Computed properties of FeIrCuZn (F-43m)

The starting structure is a calculated one from the Open Quantum Materials Database.

r2SCAN: meta-GGA DFT (VASP), gave the structure
PBEsol: plane-wave DFT (VASP), relaxed for itself
PET-OMat-S: machine-learned potential, relaxed for itself

Computing times, on virtual CPUs of a shared Intel Xeon server
Method | k-points | One run
r2SCAN (VASP) | 12×12×12 | not given
r2SCAN (GPAW) | 12×12×12 | 5.1 min on 6 CPUs
PBEsol (VASP) | 12×12×12 | not given
SCAN (VASP) | 12×12×12 | not given
RPA@PBEsol (VASP) | n/a | not given
PET-OMat-S | n/a | under 1 s on 1 CPU
PBEsol+DMFT (w2dynamics) | 18×18×18 | not given
One run is the wall time to compute the 4-atom cell from scratch, at fixed geometry with those k-points, plus any analysis of its bands, orbitals and charges, which differs between methods. The RPA's time for a cell covers about twenty starts of its program, on the primitive cell and several k-meshes, which count as one run. DMFT's k-points and times are for primitive cells, which can have fewer atoms, and one run covers its bands and all the iterations of its loop.

A machine-learned potential finds that this structure, once disturbed, distorts and gains at least 22 meV per atom. r2SCAN tends to overstate a metal's moments. The Fermi velocity is from interpolated bands, which at times puts it 10 to 20% too low. The density of states is a broadened average over interpolated bands, and can be 20% or more from the value at the Fermi level itself. Bulk FeIrCuZn was computed with parallel spins. At its relaxed geometry under PBEsol, one antiparallel start ends within 15 meV per magnetic atom, so the true order is left open.

Formation energy (eV/atom): r2SCAN gives −0.103, PBEsol gives 0.003, PET-OMat-S gives −0.028
Spin moment per atom (μB): r2SCAN gives 0.90, PBEsol gives 0.79
Volume per atom (Å³): r2SCAN gives 13.02, PBEsol gives 12.68, PET-OMat-S gives 13.23
Density of states at E_F (states/eV per atom): r2SCAN gives 0.61, PBEsol gives 0.75
Mean Fermi velocity (10⁵ m/s): r2SCAN gives 4.1, PBEsol gives 3.1

It has no band gap in r2SCAN, and the states at the Fermi level are mainly Fe d and Ir d. Dynamical mean-field theory (PBEsol+DMFT in w2dynamics; U = 6.6 eV and J = 0.82 eV on Fe d) describes the paramagnet at 600 K. Such results depend on U and J. The paramagnet is a metal whose carriers scatter strongly off the large moments of Fe, so no mass enhancement is given. It has unscreened d moments of up to 2.6 μB.

At 0 K, PET-OMat-S finds it unstable against strain. The RPA's numerical error is about 5 meV per atom in a crystal with a clear gap and 15 in one without (40 in a magnetic metal), or at times three times that, so it doesn't resolve smaller differences. Its formation energies count from magnetic elements whose own energies can be 0.1 to 0.2 eV per atom off. In RPA@PBEsol (VASP), at the r2SCAN geometry and so with some strain energy, this crystal's formation energy from the elements is −0.071 eV/atom.

The crystal is cubic (F-43m). Its primitive cell in extended XYZ format, in Å:
4
Lattice="0 2.9639 2.9639 2.9639 0 2.9639 2.9639 2.9639 0" pbc="T T T"
Fe 0 0 0
Cu 1.482 1.482 1.482
Zn 2.964 2.964 2.964
Ir 4.446 4.446 4.446